Relaxed structures: CoNiB2

Biaxial strain was applied to CoNiB2 in the (001) plane. Positive strain is tensile. Indices refer to the conventional cell of the ordered crystal (Amm2). The atoms and the rest of the lattice relaxed, so that the only stress is the imposed one.

CoNiB2 (Amm2), -3% biaxial strain in the (001) plane, relaxed in PBEsol (Quantum ESPRESSO) (doubtful):
{"group": "Amm2", "cell": {"a": 2.884, "b": 2.788, "c": 7.404}, "sites": [["B", "2a", 0, 0, 0.5728], ["B", "2b", 0.5, 0, 0.4298], ["Co", "2b", 0.5, 0, 0.1434], ["Ni", "2a", 0, 0, 0.854]]}

CoNiB2 (Amm2), -1.5% biaxial strain in the (001) plane, relaxed in PBEsol (Quantum ESPRESSO) (doubtful):
{"group": "Amm2", "cell": {"a": 2.929, "b": 2.831, "c": 7.298}, "sites": [["B", "2a", 0, 0, 0.5726], ["B", "2b", 0.5, 0, 0.4298], ["Co", "2b", 0.5, 0, 0.143], ["Ni", "2a", 0, 0, 0.8545]]}

CoNiB2 (Amm2), +1.5% biaxial strain in the (001) plane, relaxed in PBEsol (Quantum ESPRESSO) (doubtful):
{"group": "Amm2", "cell": {"a": 3.018, "b": 2.918, "c": 7.126}, "sites": [["B", "2a", 0, 0, 0.5715], ["B", "2b", 0.5, 0, 0.4307], ["Co", "2b", 0.5, 0, 0.1425], ["Ni", "2a", 0, 0, 0.8553]]}

CoNiB2 (Amm2), +3% biaxial strain in the (001) plane, relaxed in PBEsol (Quantum ESPRESSO) (doubtful):
{"group": "Amm2", "cell": {"a": 3.062, "b": 2.961, "c": 7.054}, "sites": [["B", "2a", 0, 0, 0.5706], ["B", "2b", 0.5, 0, 0.4315], ["Co", "2b", 0.5, 0, 0.1422], ["Ni", "2a", 0, 0, 0.8557]]}

CoNiB2 (Amm2), +3% biaxial strain in the (001) plane, other dimensions held, relaxed in PBEsol (Quantum ESPRESSO) (doubtful):
{"group": "Amm2", "cell": {"a": 3.062, "b": 2.961, "c": 7.205}, "sites": [["B", "2a", 0, 0, 0.571], ["B", "2b", 0.5, 0, 0.4315], ["Co", "2b", 0.5, 0, 0.1418], ["Ni", "2a", 0, 0, 0.8557]]}
